Relaxed structures: IrRhNi2

In IrRhNi2, one Ni atom in 16 (next to 4 Ir and 8 Ni) was replaced by Al, Mn or Cu. All runs used one cell of 32 atoms, in which the atoms and the lattice relaxed.

IrRhNi2 (P4mm), spin-polarized, relaxed in PBEsol:
{"group": "P4mm", "cell": {"a": 2.652, "c": 6.921}, "sites": [["Ir", "1b", 0.5, 0.5, 0.2487], ["Ni", "1a", 0, 0, 0.9992], ["Ni", "1b", 0.5, 0.5, 0.7724], ["Rh", "1a", 0, 0, 0.5199]]}

IrRhNi2 (P4mm), spin-polarized, relaxed in r2SCAN (doubtful):
{"group": "P4mm", "cell": {"a": 2.651, "c": 7.064}, "sites": [["Ir", "1b", 0.5, 0.5, 0.2503], ["Ni", "1a", 0, 0, 0.999], ["Ni", "1b", 0.5, 0.5, 0.7721], ["Rh", "1a", 0, 0, 0.5188]]}

Al substituting for Ni (next to 4 Ir and 8 Ni) in IrRhNi2 (P4mm), 1 in 16, spin-polarized, relaxed in PBEsol:
{"group": "I4mm", "cell": {"a": 7.513, "c": 13.879}, "sites": [["Al", "2a", 0, 0, 0.0048], ["Ir", "8d", 0, 0.2499, 0.3755], ["Ir", "8d", 0, 0.2507, 0.8743], ["Ni", "2a", 0, 0, 0.5002], ["Ni", "4b", 0, 0.5, 0.4998], ["Ni", "8c", 0.2487, 0.2487, 0.5006], ["Ni", "8d", 0, 0.2509, 0.6142], ["Ni", "8d", 0, 0.2532, 0.1144], ["Rh", "2a", 0, 0, 0.2401], ["Rh", "2a", 0, 0, 0.7402], ["Rh", "4b", 0, 0.5, 0.2398], ["Rh", "8c", 0.2499, 0.2499, 0.2397]]}

Al substituting for Ni (next to 4 Ir and 8 Ni) in IrRhNi2 (P4mm), 1 in 16, spin-polarized, relaxed in r2SCAN (doubtful):
{"group": "I4mm", "cell": {"a": 7.529, "c": 14.063}, "sites": [["Al", "2a", 0, 0, 0.0019], ["Ir", "8d", 0, 0.2499, 0.3754], ["Ir", "8d", 0, 0.2508, 0.8745], ["Ni", "2a", 0, 0, 0.5001], ["Ni", "4b", 0, 0.5, 0.4999], ["Ni", "8c", 0.2484, 0.2484, 0.5007], ["Ni", "8d", 0, 0.2511, 0.6138], ["Ni", "8d", 0, 0.252, 0.1141], ["Rh", "2a", 0, 0, 0.2408], ["Rh", "2a", 0, 0, 0.7411], ["Rh", "4b", 0, 0.5, 0.2396], ["Rh", "8c", 0.25, 0.25, 0.7405]]}

Mn substituting for Ni (next to 4 Ir and 8 Ni) in IrRhNi2 (P4mm), 1 in 16, spin-polarized, relaxed in PBEsol:
{"group": "I4mm", "cell": {"a": 7.499, "c": 13.893}, "sites": [["Ir", "8d", 0, 0.2495, 0.8757], ["Ir", "8d", 0, 0.2507, 0.3754], ["Mn", "2a", 0, 0, 0.0009], ["Ni", "2a", 0, 0, 0.4998], ["Ni", "4b", 0, 0.5, 0.0005], ["Ni", "8c", 0.2498, 0.2498, 0.5003], ["Ni", "8d", 0, 0.2494, 0.6138], ["Ni", "8d", 0, 0.2498, 0.114], ["Rh", "2a", 0, 0, 0.2407], ["Rh", "2a", 0, 0, 0.7402], ["Rh", "4b", 0, 0.5, 0.2391], ["Rh", "8c", 0.25, 0.25, 0.2403]]}

Mn substituting for Ni (next to 4 Ir and 8 Ni) in IrRhNi2 (P4mm), 1 in 16, spin-polarized, relaxed in r2SCAN (doubtful):
{"group": "I4mm", "cell": {"a": 7.52, "c": 14.12}, "sites": [["Ir", "8d", 0, 0.2496, 0.375], ["Ir", "8d", 0, 0.2505, 0.8741], ["Mn", "2a", 0, 0, 0.0037], ["Ni", "2a", 0, 0, 0.5005], ["Ni", "4b", 0, 0.5, 0.4993], ["Ni", "8c", 0.2489, 0.2489, 0.5005], ["Ni", "8d", 0, 0.2515, 0.6139], ["Ni", "8d", 0, 0.2543, 0.1146], ["Rh", "2a", 0, 0, 0.2402], ["Rh", "2a", 0, 0, 0.7404], ["Rh", "4b", 0, 0.5, 0.2406], ["Rh", "8c", 0.25, 0.25, 0.7405]]}

Cu substituting for Ni (next to 4 Ir and 8 Ni) in IrRhNi2 (P4mm), 1 in 16, spin-polarized, relaxed in PBEsol:
{"group": "I4mm", "cell": {"a": 7.506, "c": 13.851}, "sites": [["Cu", "2a", 0, 0, 0.0043], ["Ir", "8d", 0, 0.2495, 0.3755], ["Ir", "8d", 0, 0.2505, 0.8748], ["Ni", "2a", 0, 0, 0.5007], ["Ni", "4b", 0, 0.5, 0.4995], ["Ni", "8c", 0.2491, 0.2491, 0.5004], ["Ni", "8d", 0, 0.251, 0.614], ["Ni", "8d", 0, 0.2535, 0.1142], ["Rh", "2a", 0, 0, 0.2394], ["Rh", "2a", 0, 0, 0.74], ["Rh", "4b", 0, 0.5, 0.2405], ["Rh", "8c", 0.2499, 0.2499, 0.2398]]}

Cu substituting for Ni (next to 4 Ir and 8 Ni) in IrRhNi2 (P4mm), 1 in 16, spin-polarized, relaxed in r2SCAN (doubtful):
{"group": "I4mm", "cell": {"a": 7.522, "c": 14.044}, "sites": [["Cu", "2a", 0, 0, 0.0039], ["Ir", "8d", 0, 0.2493, 0.3753], ["Ir", "8d", 0, 0.2503, 0.8747], ["Ni", "2a", 0, 0, 0.5005], ["Ni", "4b", 0, 0.5, 0.4995], ["Ni", "8c", 0.2489, 0.2489, 0.5005], ["Ni", "8d", 0, 0.2512, 0.6136], ["Ni", "8d", 0, 0.254, 0.1139], ["Rh", "2a", 0, 0, 0.2395], ["Rh", "2a", 0, 0, 0.7405], ["Rh", "4b", 0, 0.5, 0.2413], ["Rh", "8c", 0.25, 0.25, 0.7403]]}
